Rb2Cd3NiF10 (P-1)

The starting structure is that of Cs2Cu3NiF10 (P-1), with Cs replaced by Rb, and Cu replaced by Cd.

Method
VASP relaxed the atoms and the lattice in PBE+U, with PBE PAW potentials (F, Ni_pv, Rb_sv, Cd), a 520 eV cutoff, Gaussian smearing of 0.05 eV, U = 6.2 eV on Ni d and 4×4×4 k-points along the computed cell's own vectors. r2SCAN was run once at that geometry, with no U, from the same starting spins. The spins are collinear and spin–orbit coupling is left out, so no moment has an orbital part. An atom's moment is the part within a sphere round it, so the atoms' moments needn't add up to the cell's. In a test, such moments on V to Ni lay typically 0.2 to 0.4 μB from measured ordered moments.

Computing times, on virtual CPUs of a shared Intel Xeon server
Method | k-points | Work | Runs | Total CPU time
PBE+U (VASP) | 4×4×4 | 1 cell of 16 atoms, relaxed | 2 | 79 min
r2SCAN (VASP) | 4×4×4 | 1 cell of 16 atoms, fixed geometry | 1 | 1.9 h
A total includes any relaxation, mostly from another method's geometry, and further runs for band edges, spin states, other properties or references, whose cells and meshes can differ.

A machine-learned potential finds that the relaxed structure, once disturbed, distorts and gains about 17 meV per atom or more. The atoms moved far, or the cell changed much in shape, as it relaxed. So its bonds may not be those of the starting structure. The PBE+U formation energy is against the pure elements, each relaxed by the same method but with no U on Ni. It includes the fitted corrections of Wang et al. (2021) that the Materials Project uses: −0.462 eV for each F and −2.541 eV for each Ni. In a test on known compounds, such values lay typically 0.05 eV per atom from measured enthalpies, and over 0.18 in one case of ten. It doesn't show whether the crystal is stable against other compounds.

Structure
The crystal is triclinic, P-1 (No. 2), with a = 6.587 Å, b = 6.660 Å, c = 7.527 Å, α = 66.3°, β = 67.8°, γ = 79.4°. These and the sites are of the conventional cell, and the computed one has 16 atoms.

Element | Site | Position | Spin moment in PBE+U (μB) | Spin moment in r2SCAN (μB)
F | 2i | 0.2642, 0.2685, 0.8899 | 0.00 | 0.00
F | 2i | 0.1087, 0.0836, 0.6716 | 0.02 | 0.03
F | 2i | 0.6776, 0.0330, 0.6804 | 0.02 | 0.03
F | 2i | 0.0167, 0.6760, 0.6835 | 0.02 | 0.03
F | 2i | 0.2716, 0.7321, 0.0050 | 0.00 | 0.00
Ni | 1b | 0, 0, 1/2 | 1.84 | 1.76
Rb | 2i | 0.3986, 0.3694, 0.3560 | 0.00 | 0.00
Cd | 1a | 0, 0, 0 | 0.00 | 0.00
Cd | 1d | 1/2, 0, 0 | 0.00 | 0.00
Cd | 1c | 0, 1/2, 0 | 0.00 | 0.00

Results
Net spin moment of the 16-atom cell: PBE+U gives 2.00 μB, r2SCAN gives 2.00 μB
Formation energy: PBE+U gives −2.546 eV/atom
Volume: PBE+U gives 17.49 Å³ per atom

In PBE+U the state given has parallel spins, and a gap at the computed k-points. Its spins started with sizes of 3 μB on Ni. The crystal was relaxed from a start with parallel spins. No other order was tried, so the true one is left open. The relaxation kept the symmetry of the atoms and their starting spins. Any distortions of under 0.02 Å were then averaged out.